Relaxed structures: TiSn2S2Se4

In TiSn2S2Se4, one Se atom in 16 (next to 3 Ti) was replaced by P, Cl or I. All runs used one cell of 36 atoms, in which the atoms and the lattice relaxed.

TiSn2S2Se4 (P-3m1), relaxed in r2SCAN+D3(BJ):
{"group": "P-3m1", "cell": {"a": 3.689, "c": 18.226}, "sites": [["S", "2d", "1/3", "2/3", 0.7561], ["Se", "2d", "1/3", "2/3", 0.0799], ["Se", "2d", "1/3", "2/3", 0.4123], ["Sn", "2c", 0, 0, 0.3239], ["Ti", "1a", 0, 0, 0]]}

TiSn2S2Se4 (P-3m1), relaxed in rVV10:
{"group": "P-3m1", "cell": {"a": 3.76, "c": 18.069}, "sites": [["S", "2d", "1/3", "2/3", 0.241], ["Se", "2d", "1/3", "2/3", 0.5848], ["Se", "2d", "1/3", "2/3", 0.9182], ["Sn", "2c", 0, 0, 0.3237], ["Ti", "1a", 0, 0, 0]]}

TiSn2S2Se4 (P-3m1), relaxed in r2SCAN+rVV10:
{"group": "P-3m1", "cell": {"a": 3.692, "c": 18.281}, "sites": [["S", "2d", "1/3", "2/3", 0.7557], ["Se", "2d", "1/3", "2/3", 0.0798], ["Se", "2d", "1/3", "2/3", 0.4124], ["Sn", "2c", 0, 0, 0.3242], ["Ti", "1a", 0, 0, 0]]}

P substituting for Se (next to 3 Ti) in TiSn2S2Se4 (P-3m1), 1 in 16, spin-polarized, relaxed in r2SCAN+D3(BJ):
{"group": "P3m1", "cell": {"a": 7.372, "c": 18.064}, "sites": [["P", "1a", 0, 0, 0.0736], ["S", "1a", 0, 0, 0.758], ["S", "1c", "2/3", "1/3", 0.2416], ["S", "3d", 0.1659, 0.3318, 0.241], ["S", "3d", 0.5, 0, 0.758], ["Se", "1a", 0, 0, 0.4115], ["Se", "1c", "2/3", "1/3", 0.5879], ["Se", "1c", "2/3", "1/3", 0.9217], ["Se", "3d", 0.0008, 0.5004, 0.4111], ["Se", "3d", 0.001, 0.5005, 0.0817], ["Se", "3d", 0.1666, 0.3331, 0.5879], ["Se", "3d", 0.168, 0.3359, 0.9203], ["Sn", "1b", "1/3", "2/3", 0.3212], ["Sn", "1b", "1/3", "2/3", 0.6771], ["Sn", "3d", 0.3332, 0.1666, 0.3222], ["Sn", "3d", 0.3333, 0.1667, 0.6772], ["Ti", "1b", "1/3", "2/3", 0.003], ["Ti", "3d", 0.3244, 0.1622, 0.002]]}

P substituting for Se (next to 3 Ti) in TiSn2S2Se4 (P-3m1), 1 in 16, spin-polarized, relaxed in rVV10:
{"group": "P3m1", "cell": {"a": 7.524, "c": 17.894}, "sites": [["P", "1a", 0, 0, 0.0741], ["S", "1a", 0, 0, 0.7608], ["S", "1c", "2/3", "1/3", 0.2392], ["S", "3d", 0.1655, 0.331, 0.2383], ["S", "3d", 0.5001, 0.0003, 0.7609], ["Se", "1a", 0, 0, 0.4149], ["Se", "1c", "2/3", "1/3", 0.5848], ["Se", "1c", "2/3", "1/3", 0.9199], ["Se", "3d", 0.0005, 0.5002, 0.0828], ["Se", "3d", 0.0014, 0.5007, 0.4144], ["Se", "3d", 0.1665, 0.333, 0.585], ["Se", "3d", 0.1682, 0.3365, 0.9184], ["Sn", "1b", "1/3", "2/3", 0.3209], ["Sn", "1b", "1/3", "2/3", 0.6775], ["Sn", "3d", 0.3332, 0.1666, 0.3224], ["Sn", "3d", 0.3333, 0.1667, 0.6774], ["Ti", "1b", "1/3", "2/3", 0.0032], ["Ti", "3d", 0.322, 0.161, 0.002]]}

P substituting for Se (next to 3 Ti) in TiSn2S2Se4 (P-3m1), 1 in 16, spin-polarized, relaxed in r2SCAN+rVV10:
{"group": "P3m1", "cell": {"a": 7.378, "c": 18.116}, "sites": [["P", "1a", 0, 0, 0.0735], ["S", "1a", 0, 0, 0.7576], ["S", "1c", "2/3", "1/3", 0.242], ["S", "3d", 0.1659, 0.3318, 0.2414], ["S", "3d", 0.5, 0.0001, 0.7577], ["Se", "1a", 0, 0, 0.4117], ["Se", "1c", "2/3", "1/3", 0.5878], ["Se", "1c", "2/3", "1/3", 0.9218], ["Se", "3d", 0.0009, 0.5005, 0.4113], ["Se", "3d", 0.001, 0.5005, 0.0815], ["Se", "3d", 0.1666, 0.3333, 0.5878], ["Se", "3d", 0.168, 0.3359, 0.9204], ["Sn", "1b", "1/3", "2/3", 0.3215], ["Sn", "1b", "1/3", "2/3", 0.677], ["Sn", "3d", 0.3332, 0.1666, 0.3225], ["Sn", "3d", 0.3333, 0.1667, 0.6769], ["Ti", "1b", "1/3", "2/3", 0.0029], ["Ti", "3d", 0.3245, 0.1622, 0.002]]}

Cl substituting for Se (next to 3 Ti) in TiSn2S2Se4 (P-3m1), 1 in 16, spin-polarized, relaxed in r2SCAN+D3(BJ):
{"group": "P3m1", "cell": {"a": 7.375, "c": 18.206}, "sites": [["Cl", "1a", 0, 0, 0.076], ["S", "1a", 0, 0, 0.7567], ["S", "1c", "2/3", "1/3", 0.244], ["S", "3d", 0.1662, 0.3324, 0.2437], ["S", "3d", 0.5001, 0.0001, 0.7568], ["Se", "1a", 0, 0, 0.4128], ["Se", "1c", "2/3", "1/3", 0.588], ["Se", "1c", "2/3", "1/3", 0.9182], ["Se", "3d", 0.001, 0.5005, 0.4124], ["Se", "3d", 0.1652, 0.3304, 0.9208], ["Se", "3d", 0.1667, 0.3334, 0.588], ["Se", "3d", 0.5001, 0.0001, 0.0803], ["Sn", "1b", "1/3", "2/3", 0.3233], ["Sn", "1b", "1/3", "2/3", 0.6767], ["Sn", "3d", 0.3333, 0.1666, 0.6766], ["Sn", "3d", 0.3333, 0.1667, 0.3242], ["Ti", "1b", "1/3", "2/3", 0.9955], ["Ti", "3d", 0.3466, 0.1733, 0.0002]]}

Cl substituting for Se (next to 3 Ti) in TiSn2S2Se4 (P-3m1), 1 in 16, spin-polarized, relaxed in rVV10:
{"group": "P3m1", "cell": {"a": 7.528, "c": 18.011}, "sites": [["Cl", "1a", 0, 0, 0.0774], ["S", "1a", 0, 0, 0.7596], ["S", "1c", "2/3", "1/3", 0.2411], ["S", "3d", 0.1662, 0.3325, 0.2408], ["S", "3d", 0.5006, 0.0011, 0.7597], ["Se", "1a", 0, 0, 0.4158], ["Se", "1c", "2/3", "1/3", 0.5847], ["Se", "1c", "2/3", "1/3", 0.9165], ["Se", "3d", 0.0011, 0.5005, 0.4155], ["Se", "3d", 0.1648, 0.3296, 0.9196], ["Se", "3d", 0.1665, 0.3331, 0.5849], ["Se", "3d", 0.5002, 0.0004, 0.082], ["Sn", "1b", "1/3", "2/3", 0.3232], ["Sn", "1b", "1/3", "2/3", 0.6768], ["Sn", "3d", 0.3333, 0.1667, 0.324], ["Sn", "3d", 0.3334, 0.1667, 0.6767], ["Ti", "1b", "1/3", "2/3", 0.9925], ["Ti", "3d", 0.3497, 0.1749, 0.0011]]}

Cl substituting for Se (next to 3 Ti) in TiSn2S2Se4 (P-3m1), 1 in 16, spin-polarized, relaxed in r2SCAN+rVV10:
{"group": "P3m1", "cell": {"a": 7.38, "c": 18.258}, "sites": [["Cl", "1a", 0, 0, 0.0759], ["S", "1a", 0, 0, 0.7563], ["S", "1c", "2/3", "1/3", 0.2444], ["S", "3d", 0.1662, 0.3325, 0.2442], ["S", "3d", 0.5001, 0.0001, 0.7563], ["Se", "1a", 0, 0, 0.4129], ["Se", "1c", "2/3", "1/3", 0.5878], ["Se", "1c", "2/3", "1/3", 0.9183], ["Se", "3d", 0.0007, 0.5004, 0.4126], ["Se", "3d", 0.1652, 0.3305, 0.9209], ["Se", "3d", 0.1667, 0.3335, 0.5879], ["Se", "3d", 0.5001, 0.0002, 0.0802], ["Sn", "1b", "1/3", "2/3", 0.3238], ["Sn", "1b", "1/3", "2/3", 0.6763], ["Sn", "3d", 0.3333, 0.1666, 0.6763], ["Sn", "3d", 0.3333, 0.1667, 0.3245], ["Ti", "1b", "1/3", "2/3", 0.9955], ["Ti", "3d", 0.3466, 0.1733, 0.0001]]}

I substituting for Se (next to 3 Ti) in TiSn2S2Se4 (P-3m1), 1 in 16, spin-polarized, relaxed in r2SCAN+D3(BJ):
{"group": "P3m1", "cell": {"a": 7.403, "c": 18.395}, "sites": [["I", "1a", 0, 0, 0.0904], ["S", "1a", 0, 0, 0.7551], ["S", "1c", "2/3", "1/3", 0.248], ["S", "3d", 0.0003, 0.5002, 0.7551], ["S", "3d", 0.168, 0.3361, 0.2491], ["Se", "1a", 0, 0, 0.4147], ["Se", "1c", "2/3", "1/3", 0.5888], ["Se", "1c", "2/3", "1/3", 0.9118], ["Se", "3d", 0.0003, 0.5002, 0.0744], ["Se", "3d", 0.1645, 0.3289, 0.9177], ["Se", "3d", 0.1666, 0.3333, 0.5886], ["Se", "3d", 0.5007, 0.0014, 0.4155], ["Sn", "1b", "1/3", "2/3", 0.3293], ["Sn", "1b", "1/3", "2/3", 0.6759], ["Sn", "3d", 0.3333, 0.1666, 0.6761], ["Sn", "3d", 0.3338, 0.1669, 0.3276], ["Ti", "1b", "1/3", "2/3", 0.9896], ["Ti", "3d", 0.3534, 0.1767, 0.9945]]}

I substituting for Se (next to 3 Ti) in TiSn2S2Se4 (P-3m1), 1 in 16, spin-polarized, relaxed in rVV10:
{"group": "P3m1", "cell": {"a": 7.559, "c": 18.184}, "sites": [["I", "1a", 0, 0, 0.0925], ["S", "1a", 0, 0, 0.7581], ["S", "1c", "2/3", "1/3", 0.2443], ["S", "3d", 0.1691, 0.3382, 0.2459], ["S", "3d", 0.5, 0, 0.758], ["Se", "1a", 0, 0, 0.4172], ["Se", "1c", "2/3", "1/3", 0.5856], ["Se", "1c", "2/3", "1/3", 0.91], ["Se", "3d", 0, 0.5, 0.0766], ["Se", "3d", 0.1639, 0.3279, 0.917], ["Se", "3d", 0.1664, 0.3329, 0.5853], ["Se", "3d", 0.501, 0.002, 0.4184], ["Sn", "1b", "1/3", "2/3", 0.3297], ["Sn", "1b", "1/3", "2/3", 0.6758], ["Sn", "3d", 0.3333, 0.1667, 0.6762], ["Sn", "3d", 0.3339, 0.167, 0.3269], ["Ti", "1b", "1/3", "2/3", 0.9872], ["Ti", "3d", 0.3575, 0.1787, 0.9956]]}

I substituting for Se (next to 3 Ti) in TiSn2S2Se4 (P-3m1), 1 in 16, spin-polarized, relaxed in r2SCAN+rVV10:
{"group": "P3m1", "cell": {"a": 7.408, "c": 18.444}, "sites": [["I", "1a", 0, 0, 0.0903], ["S", "1a", 0, 0, 0.7548], ["S", "1c", "2/3", "1/3", 0.2484], ["S", "3d", 0.0003, 0.5002, 0.7547], ["S", "3d", 0.168, 0.336, 0.2495], ["Se", "1a", 0, 0, 0.4149], ["Se", "1c", "2/3", "1/3", 0.5886], ["Se", "1c", "2/3", "1/3", 0.9119], ["Se", "3d", 0.0003, 0.5002, 0.0743], ["Se", "3d", 0.1645, 0.3289, 0.9178], ["Se", "3d", 0.1666, 0.3332, 0.5884], ["Se", "3d", 0.5007, 0.0013, 0.4157], ["Sn", "1b", "1/3", "2/3", 0.3296], ["Sn", "1b", "1/3", "2/3", 0.6756], ["Sn", "3d", 0.3333, 0.1666, 0.6758], ["Sn", "3d", 0.3338, 0.1669, 0.3279], ["Ti", "1b", "1/3", "2/3", 0.9897], ["Ti", "3d", 0.3535, 0.1767, 0.9945]]}
